Relaxed structures: BiNbO4

In BiNbO4, every Bi atom was replaced by Al, Sc, Ga or Lu. Each began in the structure of BiNbO4, and the atoms and the lattice relaxed within its symmetry.

AlNbO4 (P2/c), relaxed in r2SCAN (VASP):
{"group": "P2/c", "cell": {"a": 4.54, "b": 5.447, "c": 4.866, "beta": 91.9}, "sites": [["Al", "2e", 0, 0.157, 0.75], ["Nb", "2f", 0.5, 0.3106, 0.25], ["O", "4g", 0.2225, 0.1098, 0.43], ["O", "4g", 0.2664, 0.3816, 0.9134]]}

ScNbO4 (P2/c), relaxed in r2SCAN (VASP):
{"group": "P2/c", "cell": {"a": 4.828, "b": 5.695, "c": 5.101, "beta": 91.13}, "sites": [["Nb", "2f", 0.5, 0.3166, 0.25], ["O", "4g", 0.2364, 0.1145, 0.0935], ["O", "4g", 0.2818, 0.3942, 0.5617], ["Sc", "2e", 0, 0.1824, 0.75]]}

LuNbO4 (P2/c), relaxed in r2SCAN (VASP):
{"group": "P2/c", "cell": {"a": 5.057, "b": 5.362, "c": 5.257, "beta": 95.28}, "sites": [["Lu", "2e", 0, 0.2412, 0.75], ["Nb", "2f", 0.5, 0.2912, 0.25], ["O", "4g", 0.2507, 0.074, 0.0899], ["O", "4g", 0.2607, 0.4409, 0.4791]]}

LuNbO4 (P2/c), held on the lattice of BiNbO4, relaxed in r2SCAN (VASP):
{"group": "P2/c", "cell": {"a": 5.261, "b": 5.637, "c": 5.384, "beta": 96.08}, "sites": [["Lu", "2e", 0, 0.2187, 0.75], ["Nb", "2f", 0.5, 0.3138, 0.25], ["O", "4g", 0.2436, 0.107, 0.1045], ["O", "4g", 0.2836, 0.4122, 0.5229]]}

LuNbO4 (P2/c), held on the lattice of BiNbO4, relaxed in PBEsol (VASP):
{"group": "P2/c", "cell": {"a": 5.255, "b": 5.59, "c": 5.364, "beta": 96.5}, "sites": [["Lu", "2e", 0, 0.2181, 0.75], ["Nb", "2f", 0.5, 0.3153, 0.25], ["O", "4g", 0.2422, 0.1054, 0.106], ["O", "4g", 0.2836, 0.413, 0.5229]]}
